Relaxed structures: CuBS2

In CuBS2, one Cu atom in 10 was replaced by As, Mo or In. All runs used one cell of 40 atoms, in which the atoms and the lattice relaxed.

CuBS2 (I-42d), relaxed in revPBE0:
{"group": "I-42d", "cell": {"a": 5.061, "c": 8.978}, "sites": [["B", "4b", 0, 0, 0.5], ["Cu", "4a", 0, 0, 0], ["S", "8d", 0.1908, 0.25, 0.625]]}

As substituting for Cu in CuBS2 (I-42d), 1 in 10, relaxed in r2SCAN (doubtful: the result may have an error that comes from the set-up or the analysis):
40
Lattice="-0.0321 -0.001 8.9344 -2.5673 -7.667 4.4772 7.5927 -2.5293 -4.4943" pbc="T T T"
B 4.964 -2.569 -2.277
S 6.281 -3.547 -1.144
S 3.765 -1.557 -1.129
Cu 4.977 -5.088 -0.055
Cu 4.982 -10.172 0.011
B 2.514 -2.557 -0.03
S 3.365 -9.028 1.125
S 3.495 -3.814 1.092
S 1.52 -1.304 1.074
B 2.458 -5.081 2.153
Cu 5.127 -2.574 2.176
Cu -0.014 -2.521 2.238
As 5.52 -7.401 2.408
S 3.682 -6.014 3.331
S 1.222 -4.109 3.297
S 6.305 -4.104 3.34
S -1.309 -6.114 3.382
Cu 2.489 -7.638 4.41
B 0.001 -5.135 4.416
Cu 2.475 -2.543 4.431
B 4.972 -5.06 4.481
B -0.019 -0.068 4.462
S -0.845 -3.634 5.432
S 4.046 -8.916 5.515
S 0.946 -6.411 5.585
S 3.939 -3.859 5.588
S 1.027 -1.231 5.628
S 5.941 -6.31 5.651
B 0 -7.813 6.672
B 4.999 -7.646 6.702
Cu 2.483 -5.177 6.727
B 0.071 -2.483 6.714
S 1.272 -8.762 7.77
S 1.24 -3.562 7.808
S -1.13 -6.949 7.946
S 3.726 -6.723 7.856
Cu -0.366 -4.886 8.696
B 2.435 -7.726 8.961
S 1.449 -6.357 9.977
Cu -0.008 -7.593 11.19

As substituting for Cu in CuBS2 (I-42d), 1 in 10, relaxed in PBEsol (doubtful: the result may have an error that comes from the set-up or the analysis):
40
Lattice="-0.036 -0.0061 8.906 -2.5461 -7.5855 4.4685 7.5146 -2.4952 -4.4821" pbc="T T T"
B 4.911 -2.54 -2.272
S 6.206 -3.517 -1.145
S 3.724 -1.524 -1.13
Cu 4.916 -10.049 0.015
Cu 4.92 -5.031 -0.05
B 2.486 -2.523 -0.033
S 3.339 -8.905 1.143
S 3.466 -3.762 1.093
S 1.486 -1.287 1.067
B 2.421 -5.014 2.146
Cu -0.024 -2.495 2.227
Cu 5.078 -2.547 2.166
As 5.465 -7.338 2.412
S 3.628 -5.96 3.312
S 6.239 -4.055 3.331
S 1.202 -4.048 3.292
S -1.306 -6.058 3.377
Cu 2.452 -7.551 4.396
B -0.011 -5.074 4.413
B 4.919 -5.016 4.449
Cu 2.442 -2.511 4.418
B -0.03 -0.074 4.45
S -0.843 -3.586 5.411
S 3.981 -8.817 5.5
S 0.937 -6.343 5.572
S 5.885 -6.251 5.62
S 3.888 -3.819 5.559
S 1.024 -1.215 5.614
B -0.003 -7.73 6.646
B 4.94 -7.564 6.678
Cu 2.457 -5.12 6.699
B 0.067 -2.462 6.698
S 1.253 -8.682 7.753
S 3.679 -6.638 7.83
S 1.23 -3.541 7.78
S -1.114 -6.884 7.942
Cu -0.31 -4.876 8.714
B 2.396 -7.636 8.931
S 1.401 -6.273 9.937
Cu -0.014 -7.508 11.161

As substituting for Cu in CuBS2 (I-42d), 1 in 10, relaxed in r2SCAN+D3(BJ) (doubtful: the result may have an error that comes from the set-up or the analysis):
40
Lattice="-0.0349 -0.0029 8.8801 -2.5571 -7.6301 4.4524 7.5573 -2.515 -4.4689" pbc="T T T"
B 4.939 -2.557 -2.264
S 6.247 -3.532 -1.139
S 3.746 -1.546 -1.123
Cu 4.951 -5.063 -0.052
Cu 4.952 -10.116 0.013
B 2.5 -2.543 -0.031
S 3.35 -8.975 1.129
S 3.478 -3.791 1.087
S 1.508 -1.296 1.064
B 2.44 -5.05 2.14
Cu 5.106 -2.562 2.158
Cu -0.017 -2.507 2.222
As 5.492 -7.372 2.394
S 3.659 -5.988 3.303
S 1.212 -4.083 3.278
S 6.274 -4.083 3.32
S -1.307 -6.087 3.364
Cu 2.474 -7.597 4.379
B -0.004 -5.108 4.393
B 4.947 -5.04 4.447
Cu 2.459 -2.528 4.404
B -0.022 -0.069 4.435
S -0.846 -3.617 5.401
S 4.021 -8.87 5.478
S 3.917 -3.841 5.55
S 0.941 -6.38 5.552
S 5.914 -6.284 5.612
S 1.022 -1.224 5.596
B 0 -7.776 6.629
B 4.972 -7.61 6.659
Cu 2.47 -5.152 6.685
B 0.068 -2.473 6.676
S 1.265 -8.724 7.724
S 3.705 -6.688 7.809
S 1.233 -3.55 7.76
S -1.126 -6.918 7.899
Cu -0.338 -4.888 8.666
B 2.418 -7.687 8.906
S 1.429 -6.32 9.913
Cu -0.011 -7.555 11.126

As substituting for Cu in CuBS2 (I-42d), 1 in 10, relaxed in revPBE0 (doubtful: the result may have an error that comes from the set-up or the analysis):
40
Lattice="-0.0284 0.0032 8.8636 -2.5998 -7.7745 4.4369 7.7049 -2.5715 -4.4563" pbc="T T T"
B 5.044 -2.617 -2.253
S 6.379 -3.57 -1.128
S 3.819 -1.623 -1.12
Cu 5.037 -5.162 -0.061
Cu 5.058 -10.314 0.02
B 2.548 -2.598 -0.027
S 3.398 -9.154 1.123
S 3.508 -3.871 1.086
S 1.58 -1.321 1.066
B 2.496 -5.162 2.135
Cu -0.001 -2.553 2.231
Cu 5.206 -2.608 2.164
As 5.573 -7.492 2.383
S -1.323 -6.172 3.348
S 3.767 -6.077 3.286
S 1.244 -4.21 3.276
S 6.402 -4.195 3.317
Cu 2.539 -7.753 4.361
B -0.001 -5.216 4.383
B 5.063 -5.139 4.444
Cu 2.519 -2.577 4.397
B -0.013 -0.055 4.421
S -0.844 -3.707 5.401
S 4.152 -9.039 5.465
S 0.938 -6.503 5.531
S 4.043 -3.915 5.54
S 6.008 -6.394 5.622
S 1.003 -1.251 5.577
B 0.011 -7.908 6.613
B 5.082 -7.758 6.646
Cu 2.527 -5.253 6.668
B 0.063 -2.521 6.663
S 1.297 -8.845 7.703
S 1.259 -3.578 7.742
S 3.79 -6.854 7.79
S -1.156 -7.039 7.854
Cu -0.35 -4.953 8.649
B 2.486 -7.835 8.885
S 1.514 -6.454 9.893
Cu -0.001 -7.705 11.09

As substituting for Cu in CuBS2 (I-42d), 1 in 10, relaxed in HSE06 (doubtful: the result may have an error that comes from the set-up or the analysis):
40
Lattice="-0.0285 0.0024 8.8366 -2.5844 -7.7252 4.4241 7.659 -2.5547 -4.4428" pbc="T T T"
B 5.011 -2.601 -2.247
S 6.338 -3.553 -1.125
S 3.796 -1.605 -1.118
Cu 5.012 -5.131 -0.055
Cu 5.026 -10.247 0.02
B 2.533 -2.579 -0.029
S 3.381 -9.091 1.123
S 3.492 -3.843 1.082
S 1.563 -1.312 1.062
B 2.476 -5.121 2.129
Cu 5.176 -2.593 2.154
Cu -0.008 -2.537 2.22
As 5.539 -7.454 2.383
S -1.318 -6.137 3.34
S 3.736 -6.04 3.273
S 1.232 -4.172 3.267
S 6.364 -4.164 3.307
Cu 2.523 -7.701 4.346
B -0.003 -5.179 4.372
B 5.032 -5.109 4.425
Cu 2.503 -2.561 4.384
B -0.014 -0.056 4.407
S 4.12 -8.981 5.447
S -0.843 -3.683 5.389
S 0.938 -6.462 5.514
S 4.013 -3.892 5.521
S 5.979 -6.359 5.596
S 1.003 -1.242 5.56
B 0.013 -7.86 6.59
B 5.051 -7.708 6.625
Cu 2.511 -5.219 6.647
B 0.064 -2.505 6.644
S 1.291 -8.797 7.68
S 1.254 -3.562 7.718
S -1.143 -6.995 7.834
S 3.767 -6.802 7.766
Cu -0.316 -4.946 8.645
B 2.469 -7.783 8.857
S 1.493 -6.408 9.863
Cu -0.003 -7.656 11.059

Mo substituting for Cu in CuBS2 (I-42d), 1 in 10, spin-polarized, relaxed in r2SCAN (doubtful: the run may have ended in a false, metastable or unconverged electronic or spin state):
{"group": "I-4", "cell": {"a": 11.182, "c": 9.075}, "sites": [["B", "2b", 0, 0, 0.5], ["B", "2c", 0, 0.5, 0.25], ["B", "8g", 0.0995, 0.1982, 0.7472], ["B", "8g", 0.1014, 0.7029, 0.0039], ["Cu", "2a", 0, 0, 0], ["Cu", "8g", 0.0996, 0.6969, 0.5027], ["Cu", "8g", 0.1011, 0.2006, 0.2497], ["Mo", "2d", 0, 0.5, 0.75], ["S", "8g", 0.0297, 0.8606, 0.6239], ["S", "8g", 0.0385, 0.3254, 0.8767], ["S", "8g", 0.0615, 0.3714, 0.3744], ["S", "8g", 0.0707, 0.8405, 0.1272], ["S", "8g", 0.2288, 0.26, 0.6237]]}

Mo substituting for Cu in CuBS2 (I-42d), 1 in 10, spin-polarized, relaxed in PBEsol:
{"group": "I-4", "cell": {"a": 11.068, "c": 9.055}, "sites": [["B", "2b", 0, 0, 0.5], ["B", "2c", 0, 0.5, 0.25], ["B", "8g", 0.0994, 0.6981, 0.0034], ["B", "8g", 0.1018, 0.203, 0.7457], ["Cu", "2d", 0, 0.5, 0.75], ["Cu", "8g", 0.0994, 0.1962, 0.2464], ["Cu", "8g", 0.1012, 0.7008, 0.5004], ["Mo", "2a", 0, 0, 0], ["S", "8g", 0.0307, 0.3603, 0.1262], ["S", "8g", 0.0382, 0.8256, 0.8736], ["S", "8g", 0.0611, 0.8707, 0.3755], ["S", "8g", 0.0701, 0.341, 0.6226], ["S", "8g", 0.2296, 0.7593, 0.1268]]}

Mo substituting for Cu in CuBS2 (I-42d), 1 in 10, spin-polarized, relaxed in r2SCAN+D3(BJ) (doubtful: the run may have ended in a false, metastable or unconverged electronic or spin state):
{"group": "I-4", "cell": {"a": 11.127, "c": 9.027}, "sites": [["B", "2b", 0, 0, 0.5], ["B", "2d", 0, 0.5, 0.75], ["B", "8g", 0.0994, 0.6981, 0.9972], ["B", "8g", 0.1015, 0.203, 0.254], ["Cu", "2c", 0, 0.5, 0.25], ["Cu", "8g", 0.0996, 0.1969, 0.7526], ["Cu", "8g", 0.1011, 0.7007, 0.4998], ["Mo", "2a", 0, 0, 0], ["S", "8g", 0.0299, 0.3605, 0.8738], ["S", "8g", 0.0386, 0.8252, 0.127], ["S", "8g", 0.0614, 0.8712, 0.6245], ["S", "8g", 0.0704, 0.3406, 0.3773], ["S", "8g", 0.2289, 0.7599, 0.8737]]}

Mo substituting for Cu in CuBS2 (I-42d), 1 in 10, spin-polarized, relaxed in revPBE0 (doubtful: the run may have ended in a false, metastable or unconverged electronic or spin state):
{"group": "I-4", "cell": {"a": 11.33, "c": 9.012}, "sites": [["B", "2b", 0, 0, 0.5], ["B", "2d", 0, 0.5, 0.75], ["B", "8g", 0.0995, 0.6991, 0.9977], ["B", "8g", 0.1014, 0.202, 0.2533], ["Cu", "2c", 0, 0.5, 0.25], ["Cu", "8g", 0.0997, 0.1978, 0.7519], ["Cu", "8g", 0.1005, 0.7004, 0.4995], ["Mo", "2a", 0, 0, 0], ["S", "8g", 0.0271, 0.3618, 0.8741], ["S", "8g", 0.0373, 0.8244, 0.1265], ["S", "8g", 0.0625, 0.8737, 0.6243], ["S", "8g", 0.0738, 0.3392, 0.3766], ["S", "8g", 0.2262, 0.7616, 0.8741]]}

In substituting for Cu in CuBS2 (I-42d), 1 in 10, relaxed in r2SCAN:
{"group": "I-4", "cell": {"a": 11.386, "c": 8.985}, "sites": [["B", "2b", 0, 0, 0.5], ["B", "2c", 0, 0.5, 0.25], ["B", "8g", 0.0978, 0.7061, 0.0041], ["B", "8g", 0.0983, 0.1924, 0.7502], ["Cu", "2a", 0, 0, 0], ["Cu", "8g", 0.0982, 0.7035, 0.496], ["Cu", "8g", 0.1051, 0.2039, 0.2552], ["In", "2d", 0, 0.5, 0.75], ["S", "8g", 0.0295, 0.8615, 0.6234], ["S", "8g", 0.0488, 0.3021, 0.8987], ["S", "8g", 0.0625, 0.3748, 0.3778], ["S", "8g", 0.0646, 0.8391, 0.1329], ["S", "8g", 0.2258, 0.2625, 0.627]]}

In substituting for Cu in CuBS2 (I-42d), 1 in 10, relaxed in PBEsol:
{"group": "I-4", "cell": {"a": 11.259, "c": 8.969}, "sites": [["B", "2b", 0, 0, 0.5], ["B", "2d", 0, 0.5, 0.75], ["B", "8g", 0.0983, 0.6922, 0.9994], ["B", "8g", 0.0984, 0.2059, 0.254], ["Cu", "2c", 0, 0.5, 0.25], ["Cu", "8g", 0.0978, 0.2032, 0.7461], ["Cu", "8g", 0.1052, 0.7041, 0.5049], ["In", "2a", 0, 0, 0], ["S", "8g", 0.0307, 0.3612, 0.8735], ["S", "8g", 0.0496, 0.8019, 0.1494], ["S", "8g", 0.062, 0.8739, 0.6277], ["S", "8g", 0.0635, 0.3395, 0.3823], ["S", "8g", 0.2264, 0.7615, 0.8767]]}

In substituting for Cu in CuBS2 (I-42d), 1 in 10, relaxed in r2SCAN+D3(BJ):
{"group": "I-4", "cell": {"a": 11.33, "c": 8.936}, "sites": [["B", "2b", 0, 0, 0.5], ["B", "2d", 0, 0.5, 0.75], ["B", "8g", 0.098, 0.2061, 0.2542], ["B", "8g", 0.0983, 0.6924, 0.9999], ["Cu", "2c", 0, 0.5, 0.25], ["Cu", "8g", 0.0981, 0.2033, 0.746], ["Cu", "8g", 0.1052, 0.704, 0.5053], ["In", "2a", 0, 0, 0], ["S", "8g", 0.0298, 0.3614, 0.8734], ["S", "8g", 0.049, 0.8022, 0.1488], ["S", "8g", 0.0623, 0.8747, 0.6278], ["S", "8g", 0.0643, 0.3392, 0.3829], ["S", "8g", 0.2259, 0.7624, 0.8769]]}

In substituting for Cu in CuBS2 (I-42d), 1 in 10, relaxed in revPBE0:
{"group": "I-4", "cell": {"a": 11.576, "c": 8.895}, "sites": [["B", "2b", 0, 0, 0.5], ["B", "2d", 0, 0.5, 0.75], ["B", "8g", 0.0979, 0.2055, 0.254], ["B", "8g", 0.0987, 0.6931, 0.9998], ["Cu", "2c", 0, 0.5, 0.25], ["Cu", "8g", 0.0981, 0.2035, 0.746], ["Cu", "8g", 0.105, 0.7039, 0.5045], ["In", "2a", 0, 0, 0], ["S", "8g", 0.0265, 0.3628, 0.8734], ["S", "8g", 0.0474, 0.8009, 0.1489], ["S", "8g", 0.0639, 0.8776, 0.6276], ["S", "8g", 0.0679, 0.3374, 0.3835], ["S", "8g", 0.2234, 0.7642, 0.8766]]}

In substituting for Cu in CuBS2 (I-42d), 1 in 10, relaxed in HSE06:
{"group": "I-4", "cell": {"a": 11.499, "c": 8.875}, "sites": [["B", "2b", 0, 0, 0.5], ["B", "2d", 0, 0.5, 0.75], ["B", "8g", 0.098, 0.2056, 0.254], ["B", "8g", 0.0986, 0.693, 0.9996], ["Cu", "2c", 0, 0.5, 0.25], ["Cu", "8g", 0.098, 0.2034, 0.746], ["Cu", "8g", 0.105, 0.7039, 0.5046], ["In", "2a", 0, 0, 0], ["S", "8g", 0.0271, 0.3626, 0.8734], ["S", "8g", 0.0477, 0.8011, 0.149], ["S", "8g", 0.0636, 0.8771, 0.6276], ["S", "8g", 0.0673, 0.3377, 0.3833], ["S", "8g", 0.2238, 0.7638, 0.8766]]}
